Rb2Fe3O4 (C2/c)

The starting structure is that of Rb2Zn3O4 (C2/c), with Zn replaced by Fe.

Method
VASP relaxed the atoms and the lattice in PBE+U, with PBE PAW potentials (O, Fe_pv, Rb_sv), a 520 eV cutoff, Gaussian smearing of 0.05 eV, U = 5.3 eV on Fe d and 4×4×4 k-points along the computed cell's own vectors. r2SCAN was run once at that geometry, with no U, from the same starting spins. The spins are collinear and spin–orbit coupling is left out, so no moment has an orbital part. An atom's moment is the part within a sphere round it, so the atoms' moments needn't add up to the cell's. In a test, such moments on V to Ni lay typically 0.2 to 0.4 μB from measured ordered moments. In a test, a search of spin orders like the one below ended with antiparallel spins for three in four known antiferromagnets, and with parallel ones for seven in eight ferromagnets.

Computing times, on virtual CPUs of a shared Intel Xeon server
Method | k-points | Work | Runs | Total CPU time
PBE+U (VASP) | 4×4×4 | 1 cell of 18 atoms, relaxed | 10 | 17 h
r2SCAN (VASP) | 4×4×4 | 1 cell of 18 atoms, fixed geometry | 1 | 2.5 h
A total includes any relaxation, mostly from another method's geometry, and further runs for band edges, spin states, other properties or references, whose cells and meshes can differ.

The PBE+U formation energy is against the pure elements, each relaxed by the same method but with no U on Fe. It includes the fitted corrections of Wang et al. (2021) that the Materials Project uses: −0.687 eV for each O and −2.256 eV for each Fe. In a test on known compounds, such values lay typically 0.05 eV per atom from measured enthalpies, and over 0.18 in one case of ten. It doesn't show whether the crystal is stable against other compounds.

Structure
The crystal is monoclinic (C2/c). Its 18-atom cell in JSON:
{"lattice_angstrom": [[7.6421, -3.3102, -0.0671], [7.6421, 3.3102, -0.0671], [-1.1969, 0.0, 5.8893]], "species": ["O", "O", "O", "O", "O", "O", "O", "O", "Fe", "Fe", "Fe", "Fe", "Fe", "Fe", "Rb", "Rb", "Rb", "Rb"], "fractional": [[0.1374, 0.3947, 0.2077], [0.6053, 0.8626, 0.2923], [0.8626, 0.6053, 0.7923], [0.3947, 0.1374, 0.7077], [0.6186, 0.269, 0.4621], [0.731, 0.3814, 0.0379], [0.269, 0.6186, 0.9621], [0.3814, 0.731, 0.5379], [0.7939, 0.5834, 0.0965], [0.4166, 0.2061, 0.4035], [0.482, 0.518, 0.25], [0.518, 0.482, 0.75], [0.2061, 0.4166, 0.9035], [0.5834, 0.7939, 0.5965], [0.2333, 0.0021, 0.9843], [0.9979, 0.7667, 0.5157], [0.7667, 0.9979, 0.0157], [0.0021, 0.2333, 0.4843]]}

Spin moments in μB, in the same order of atoms:
PBE+U: 0.00 0.00 0.00 0.00 −0.04 0.03 0.04 −0.03 3.66 −3.66 3.69 −3.69 3.66 −3.66 0.00 0.00 0.00 0.00
r2SCAN: 0.01 −0.01 0.01 −0.01 −0.08 0.06 0.08 −0.06 3.49 −3.48 3.52 −3.52 3.48 −3.49 0.00 0.00 0.00 0.00

Results
Property | Method and value
Net spin moment of the 18-atom cell | PBE+U gives 0.00 μB, r2SCAN gives 0.00 μB
Formation energy | PBE+U gives −1.453 eV/atom
Volume | PBE+U gives 16.52 Å³ per atom

In PBE+U the state given has antiparallel spins that cancel, and a gap at the computed k-points. Its spins started with sizes of 5 μB on Fe. The crystal was first relaxed from a start with parallel spins, and two other patterns of signs were then tried at that geometry. The lower lay 32 meV per atom of Fe below the first state, so it was relaxed in its turn and is the one given. The first had parallel spins, with a net moment of 24.00 μB for this cell. An order that wasn't tried may lie lower. The relaxation kept the symmetry of the atoms and their starting spins. Any distortions of under 0.02 Å were then averaged out.